Relaxed structures: Sc3InAl2N6

One point defect at a time was put into Sc3InAl2N6: N vacancy (site 4 of 6); Al vacancy (site 2 of 2); Sc vacancy (site 3 of 3). The perfect cell has 48 atoms. Its lattice was held, and the atoms relaxed.

A neutral N vacancy (site 4 of 6) in Sc3InAl2N6 (P3m1), 48-atom cell, relaxed in PBEsol:
{"group": "P3m1", "cell": {"a": 6.183, "c": 15.147}, "sites": [["Al", "1a", 0, 0, 0.8449], ["Al", "1c", "2/3", "1/3", 0.9971], ["Al", "3d", 0.1672, 0.3343, 0.9968], ["Al", "3d", 0.5009, 0.0018, 0.844], ["In", "1b", "1/3", "2/3", 0.6778], ["In", "3d", 0.3272, 0.1636, 0.6751], ["N", "1a", 0, 0, 0.0694], ["N", "1b", "1/3", "2/3", 0.4155], ["N", "1b", "1/3", "2/3", 0.9196], ["N", "1c", "2/3", "1/3", 0.2426], ["N", "1c", "2/3", "1/3", 0.7681], ["N", "3d", 0.0031, 0.5015, 0.5839], ["N", "3d", 0.1668, 0.3336, 0.2425], ["N", "3d", 0.1671, 0.3341, 0.7719], ["N", "3d", 0.3317, 0.1658, 0.4165], ["N", "3d", 0.3343, 0.1672, 0.9191], ["N", "3d", 0.5, 0.0001, 0.0697], ["Sc", "1a", 0, 0, 0.3284], ["Sc", "1b", "1/3", "2/3", 0.1566], ["Sc", "1c", "2/3", "1/3", 0.4987], ["Sc", "3d", 0.1713, 0.3426, 0.4966], ["Sc", "3d", 0.3329, 0.1664, 0.1565], ["Sc", "3d", 0.5006, 0.0012, 0.3265]]}

A neutral Al vacancy (site 2 of 2) in Sc3InAl2N6 (P3m1), 48-atom cell, spin-polarized, relaxed in PBEsol:
{"group": "P3m1", "cell": {"a": 6.183, "c": 15.147}, "sites": [["Al", "1c", "2/3", "1/3", 0.997], ["Al", "3d", 0.16, 0.3201, 0.9894], ["Al", "3d", 0.5014, 0.0028, 0.8463], ["In", "1b", "1/3", "2/3", 0.6693], ["In", "3d", 0.3291, 0.1645, 0.6815], ["N", "1a", 0, 0, 0.0677], ["N", "1a", 0, 0, 0.5862], ["N", "1b", "1/3", "2/3", 0.4146], ["N", "1b", "1/3", "2/3", 0.9225], ["N", "1c", "2/3", "1/3", 0.2423], ["N", "1c", "2/3", "1/3", 0.771], ["N", "3d", 0.1665, 0.3329, 0.242], ["N", "3d", 0.1811, 0.3623, 0.7688], ["N", "3d", 0.3327, 0.1664, 0.4142], ["N", "3d", 0.353, 0.1765, 0.9231], ["N", "3d", 0.5009, 0.0017, 0.0715], ["N", "3d", 0.5018, 0.0036, 0.5837], ["Sc", "1a", 0, 0, 0.3271], ["Sc", "1b", "1/3", "2/3", 0.1519], ["Sc", "1c", "2/3", "1/3", 0.5006], ["Sc", "3d", 0.0004, 0.5002, 0.327], ["Sc", "3d", 0.1662, 0.3325, 0.5006], ["Sc", "3d", 0.3335, 0.1668, 0.1541]]}

A neutral Sc vacancy (site 3 of 3) in Sc3InAl2N6 (P3m1), 48-atom cell, spin-polarized, relaxed in PBEsol:
{"group": "P3m1", "cell": {"a": 6.183, "c": 15.147}, "sites": [["Al", "1b", "1/3", "2/3", 0.9962], ["Al", "1c", "2/3", "1/3", 0.8422], ["Al", "3d", 0.1682, 0.3364, 0.8433], ["Al", "3d", 0.3332, 0.1666, 0.996], ["In", "1a", 0, 0, 0.6825], ["In", "3d", 0.0036, 0.5018, 0.6716], ["N", "1a", 0, 0, 0.414], ["N", "1a", 0, 0, 0.9205], ["N", "1b", "1/3", "2/3", 0.242], ["N", "1b", "1/3", "2/3", 0.7723], ["N", "1c", "2/3", "1/3", 0.0697], ["N", "1c", "2/3", "1/3", 0.5818], ["N", "3d", 0.0008, 0.5004, 0.9209], ["N", "3d", 0.1581, 0.3162, 0.5892], ["N", "3d", 0.1668, 0.3336, 0.0697], ["N", "3d", 0.3313, 0.1656, 0.2399], ["N", "3d", 0.3364, 0.1682, 0.7728], ["N", "3d", 0.5077, 0.0153, 0.4088], ["Sc", "1a", 0, 0, 0.1573], ["Sc", "1c", "2/3", "1/3", 0.3257], ["Sc", "3d", 0.0006, 0.5003, 0.1563], ["Sc", "3d", 0.1692, 0.3384, 0.3315], ["Sc", "3d", 0.3353, 0.1676, 0.4986]]}
